Computed properties of Cs2LiSbI6 (P4/mmm)

Cs2LiSbI6 was modelled from Cs2LiSbBr6 (P4/mmm; itself made from CsPbI3 by substitution) by replacing Br by I.

Structure relaxed by LDA in the program Quantum ESPRESSO. Relaxed separately: the machine-learned potential PET-OMat-S.

Computing times, on virtual CPUs of a shared server
Method | k-points | One run
LDA (Quantum ESPRESSO) | 5×5×3 | 3.2 min on 6 CPUs
revTPSS (VASP) | 5×5×3 | not given
HSE06 (VASP) | 3×3×2 | not given
PET-OMat-S | n/a | under 1 s on 1 CPU
One run is the wall time to compute the 10-atom cell from scratch, at fixed geometry with those k-points, plus any analysis of its bands, orbitals and charges, which differs between methods.

A machine-learned potential finds that this structure, once disturbed, distorts and gains at least 16 meV per atom. The formation energy's elemental references include the I2 molecule.

The crystal is tetragonal (P4/mmm). Its primitive cell in POSCAR format:
Cs2LiSbI6
1.0
5.8173 0 0
0 5.8173 0
0 0 11.7832
Li I Sb Cs
1 6 1 2
Direct
0 0 0
0 0.5 0
0.5 0 0
0 0 0.252
0 0.5 0.5
0.5 0 0.5
0 0 0.748
0 0 0.5
0.5 0.5 0.2049
0.5 0.5 0.7951

Li has 6 I at 2.91 to 2.97 Å; Sb has 6 I at 2.91 to 2.92 Å.

Property | LDA | PET-OMat-S
Formation energy (eV/atom) | −1.302 | −1.096
Volume per atom (Å³) | 39.88 | 46.07
Bulk modulus (GPa) | n/a | 12

It has no band gap in LDA.

At 0 K, PET-OMat-S finds a vibration that is very soft or unstable.